Relaxed structures: Mg3ScAg4

The Mg and Sc atoms of Mg3ScAg4 were arranged in different patterns on the sites that they share. All patterns used one cell of 16 atoms with 8 of these sites, and the atoms and the lattice relaxed.

Mg3ScAg4 (P4/mmm), P4/mmm order with 50% unlike pairs, relaxed in PBE (VASP):
{"group": "P4/mmm", "cell": {"a": 4.719, "c": 6.83}, "sites": [["Ag", "4i", 0, 0.5, 0.2534], ["Mg", "1b", 0, 0, 0.5], ["Mg", "1c", 0.5, 0.5, 0], ["Mg", "1d", 0.5, 0.5, 0.5], ["Sc", "1a", 0, 0, 0]]}

Mg3ScAg4 (P4/mmm), P4/mmm order with 33% unlike pairs, relaxed in PBE (VASP):
{"group": "P4/mmm", "cell": {"a": 6.743, "c": 3.348}, "sites": [["Ag", "4j", 0.2473, 0.2473, 0], ["Mg", "1b", 0, 0, 0.5], ["Mg", "2e", 0, 0.5, 0.5], ["Sc", "1d", 0.5, 0.5, 0.5]]}
